Relaxed structures: In5PAs4

Shear strain was applied to In5PAs4 between [11-20] and [1-100]. The strain is the decrease of the right angle between them, in hundredths of a radian. Indices refer to the conventional cell of the ordered crystal (R3m). On the cubic axes of the simpler crystal in which P and As aren't told apart, [11-20] is of the type <110> and [1-100] is of the type <211>. Only the atoms relaxed in the strained cells.

In5PAs4 (R3m), relaxed in PBE+D4 (CP2K):
{"group": "R3m", "cell": {"a": 4.305, "c": 52.643}, "sites": [["As", "3a", 0, 0, 0.0004], ["As", "3a", 0, 0, 0.1989], ["As", "3a", 0, 0, 0.4011], ["As", "3a", 0, 0, 0.5996], ["In", "3a", 0, 0, 0.0508], ["In", "3a", 0, 0, 0.2493], ["In", "3a", 0, 0, 0.4516], ["In", "3a", 0, 0, 0.65], ["In", "3a", 0, 0, 0.8486], ["P", "3a", 0, 0, 0.7998]]}

In5PAs4 (R3m), +1.12% shear strain between [11-20] and [1-100], relaxed in PBEsol (Quantum ESPRESSO):
10
Lattice="2.1608 3.7185 -0.0006 -2.1193 3.6946 -0.0006 2.1332 -1.2212 17.4336" pbc="T T T"
In 0.022 4.942 0.869
As 0.033 4.943 3.503
In 0.009 2.472 4.395
As 0.02 2.472 7.028
In 2.157 3.72 7.922
P 2.165 3.72 10.472
In 2.143 1.249 11.251
As 2.151 1.249 13.889
In 0.008 2.473 14.778
As 0.018 2.473 17.412

In5PAs4 (R3m), +1.12% shear strain between [11-20] and [1-100], relaxed in PBE+D4 (CP2K):
10
Lattice="2.1723 3.7385 -0.0006 -2.1306 3.7144 -0.0006 2.1445 -1.2274 17.5569" pbc="T T T"
In 0.026 4.964 0.879
As 0.033 4.97 3.53
In 0.009 2.486 4.429
As 0.017 2.488 7.078
In 2.165 3.742 7.977
P 2.176 3.741 10.544
In 2.153 1.257 11.33
As 2.162 1.256 13.984
In 0.008 2.487 14.883
As 0.022 2.483 17.535

In5PAs4 (R3m), +2.25% shear strain between [11-20] and [1-100], relaxed in PBEsol (Quantum ESPRESSO):
10
Lattice="2.1817 3.7306 -0.0006 -2.0984 3.6825 -0.0006 2.1262 -1.2091 17.4336" pbc="T T T"
In 0.045 4.942 0.869
As 0.066 4.942 3.504
In 0.019 2.472 4.396
As 0.04 2.472 7.028
In 2.175 3.732 7.922
P 2.189 3.732 10.472
In 2.145 1.261 11.251
As 2.162 1.261 13.888
In 0.016 2.473 14.778
As 0.037 2.473 17.412

In5PAs4 (R3m), +2.25% shear strain between [11-20] and [1-100], relaxed in PBE+D4 (CP2K):
10
Lattice="2.1934 3.7507 -0.0006 -2.1096 3.7022 -0.0006 2.1376 -1.2152 17.5569" pbc="T T T"
In 0.046 4.964 0.88
As 0.066 4.97 3.53
In 0.018 2.486 4.429
As 0.039 2.487 7.078
In 2.184 3.754 7.977
P 2.202 3.753 10.544
In 2.157 1.269 11.33
As 2.174 1.269 13.984
In 0.017 2.487 14.883
As 0.038 2.482 17.535

In5PAs4 (R3m), +3.38% shear strain between [11-20] and [1-100], relaxed in PBEsol (Quantum ESPRESSO) (doubtful):
10
Lattice="2.2027 3.7427 -0.0006 -2.0774 3.6704 -0.0006 2.1193 -1.197 17.4336" pbc="T T T"
In 0.068 4.942 0.869
As 0.099 4.942 3.503
In 0.028 2.472 4.396
As 0.06 2.471 7.028
In 2.192 3.744 7.922
P 2.214 3.744 10.472
In 2.148 1.274 11.251
As 2.172 1.273 13.888
In 0.024 2.473 14.778
As 0.055 2.473 17.412

In5PAs4 (R3m), +3.38% shear strain between [11-20] and [1-100], relaxed in PBE+D4 (CP2K):
10
Lattice="2.2144 3.7628 -0.0006 -2.0885 3.6901 -0.0006 2.1306 -1.2031 17.5569" pbc="T T T"
In 0.066 4.964 0.88
As 0.1 4.97 3.53
In 0.028 2.486 4.429
As 0.06 2.487 7.078
In 2.203 3.766 7.977
P 2.227 3.765 10.544
In 2.16 1.282 11.33
As 2.186 1.281 13.984
In 0.026 2.487 14.883
As 0.054 2.483 17.535
